Relaxed structures: TiTa2VSi8

One point defect at a time was put into TiTa2VSi8: Si vacancy (next to 2 Si, 2 Ti and 2 V); Si vacancy (next to 4 Si, 2 Ta, 1 Ti and 1 V). The perfect cell has 36 atoms. Its lattice was held, and the atoms relaxed.

A neutral Si vacancy (next to 2 Si, 2 Ti and 2 V) in TiTa2VSi8 (C2), 36-atom cell, relaxed in r2SCAN:
35
Lattice="-7.1057 3.5031 0 0 -5.2546 -6.8464 0 -5.2546 6.8464" pbc="T T T"
Ti -0.02 -5.256 -5.464
Si -1.783 -5.254 -3.503
Si -7.103 -3.506 -3.472
Si -3.556 -3.51 -3.488
Si -5.336 -1.762 -3.478
Si -7.101 -0.003 -3.484
Ta -1.799 -7.035 -1.521
Ta -1.779 -3.477 -1.516
Ta -5.322 -0.022 -1.477
Ta -5.292 -3.512 -1.447
Si -7.102 -5.255 -0.716
Si -3.551 -1.754 -0.734
Si -7.091 1.766 -0.724
Si -3.346 -5.252 -0.459
Si -0.14 -5.266 -0.545
Si -1.807 -8.695 0.891
Si -5.275 -5.259 0.858
Si -1.804 -1.811 0.887
Si -5.322 -1.746 0.857
Si -5.305 1.751 0.918
Ti -7.048 -3.534 1.393
V -3.635 -3.439 1.443
Ti -7.047 0.017 1.395
V -3.54 0.009 1.447
V -3.645 -7.058 1.46
Si -1.794 -6.985 3.273
Si -3.55 -5.253 3.297
Si -0.02 -5.256 3.335
Si -1.794 -3.525 3.268
Si -3.557 -1.741 3.341
Si -5.329 -3.494 3.361
Si -5.317 0 3.36
Ta -1.798 -5.252 5.359
Ta -5.276 -1.723 5.385
Si -3.565 -3.509 6.12

A neutral Si vacancy (next to 2 Si, 2 Ti and 2 V) in TiTa2VSi8 (C2), 36-atom cell, relaxed in PBEsol:
35
Lattice="-7.1095 3.5008 0 0 -5.2512 -6.7518 0 -5.2512 6.7518" pbc="T T T"
Ti -0.021 -5.253 -5.4
Si -1.783 -5.25 -3.456
Si -7.109 -3.505 -3.423
Si -3.556 -3.509 -3.437
Si -5.339 -1.763 -3.433
Si -7.106 -0.002 -3.437
Ta -1.801 -7.033 -1.485
Ta -1.78 -3.472 -1.48
Ta -5.294 -3.513 -1.415
Ta -5.326 -0.022 -1.446
Si -7.104 -5.254 -0.727
Si -3.555 -1.751 -0.741
Si -7.094 1.768 -0.736
Si -0.137 -5.264 -0.556
Si -3.348 -5.248 -0.458
Si -1.806 -8.695 0.897
Si -5.281 -5.256 0.875
Si -1.805 -1.803 0.893
Si -5.326 -1.741 0.871
Si -5.312 1.747 0.925
V -3.641 -7.057 1.427
Ti -7.057 -3.53 1.361
V -3.63 -3.434 1.409
Ti -7.059 0.018 1.362
V -3.542 0.009 1.412
Si -1.795 -6.979 3.226
Si -3.552 -5.25 3.248
Si -1.795 -3.524 3.222
Si -0.018 -5.252 3.289
Si -5.331 -3.491 3.312
Si -3.557 -1.739 3.295
Si -5.32 0 3.309
Ta -1.801 -5.249 5.299
Ta -5.275 -1.719 5.323
Si -3.568 -3.509 6.019

A neutral Si vacancy (next to 4 Si, 2 Ta, 1 Ti and 1 V) in TiTa2VSi8 (C2), 36-atom cell, relaxed in r2SCAN:
35
Lattice="-7.1057 3.5031 0 0 -5.2546 -6.8464 0 -5.2546 6.8464" pbc="T T T"
Ti -7.104 -1.758 -5.441
Si -0.052 -7.088 -3.454
Si -1.782 -5.28 -3.494
Si -3.555 -3.502 -3.502
Si 0.001 -3.505 -3.479
Si -5.316 -1.743 -3.49
Ta -5.308 -3.498 -1.467
Ta -1.794 -3.503 -1.501
Ta -5.31 -0.004 -1.466
Ta -1.786 -6.951 -1.422
Si -0.028 -8.761 -0.78
Si -3.544 -5.243 -0.694
Si -0.015 -5.234 -0.674
Si -3.542 -1.767 -0.694
Si -0.013 -1.768 -0.676
Si -1.819 -8.759 0.838
Si -5.257 1.758 0.838
Si -5.34 -5.266 0.854
Si -5.309 -1.746 0.885
Si -1.817 -5.195 0.971
Si -1.814 -1.807 0.971
Ti -0.013 -7.006 1.412
V -3.647 -3.506 1.376
Ti -7.045 0.009 1.363
V -3.563 -7.004 1.467
V -3.556 -0.002 1.486
Si -3.457 -5.127 3.347
Si -1.797 -6.982 3.351
Si -0.088 -5.158 3.396
Si -5.36 -3.469 3.353
Si -3.428 -1.89 3.357
Si -5.281 -0.044 3.369
Ta -1.792 -5.308 5.421
Ta -5.309 -1.757 5.385
Si -3.514 -3.501 5.997

A neutral Si vacancy (next to 4 Si, 2 Ta, 1 Ti and 1 V) in TiTa2VSi8 (C2), 36-atom cell, relaxed in PBEsol:
35
Lattice="-7.1095 3.5008 0 0 -5.2512 -6.7518 0 -5.2512 6.7518" pbc="T T T"
Ti -7.108 -1.758 -5.379
Si -1.783 -5.274 -3.45
Si -3.558 -3.499 -3.457
Si -0.063 -7.102 -3.411
Si -0.001 -3.503 -3.431
Si -5.319 -1.742 -3.446
Ta -1.796 -3.501 -1.463
Ta -1.786 -6.951 -1.392
Ta -5.313 -3.498 -1.437
Ta -5.309 -0.001 -1.435
Si -0.025 -8.756 -0.786
Si -3.548 -5.243 -0.7
Si -0.009 -5.233 -0.688
Si -3.548 -1.764 -0.7
Si -0.011 -1.764 -0.689
Si -1.815 -8.753 0.856
Si -5.341 -5.265 0.874
Si -5.31 -1.745 0.903
Si -5.266 1.759 0.858
Si -1.815 -5.191 0.979
Si -1.815 -1.808 0.979
V -3.647 -3.508 1.34
Ti -7.049 0.009 1.327
V -3.566 -7 1.429
Ti -0.012 -7 1.377
V -3.556 0.003 1.443
Si -1.798 -6.979 3.3
Si -3.452 -5.108 3.299
Si -0.106 -5.13 3.346
Si -5.372 -3.462 3.302
Si -3.415 -1.911 3.306
Si -5.274 -0.049 3.315
Ta -5.31 -1.755 5.323
Ta -1.797 -5.3 5.358
Si -3.52 -3.497 5.914
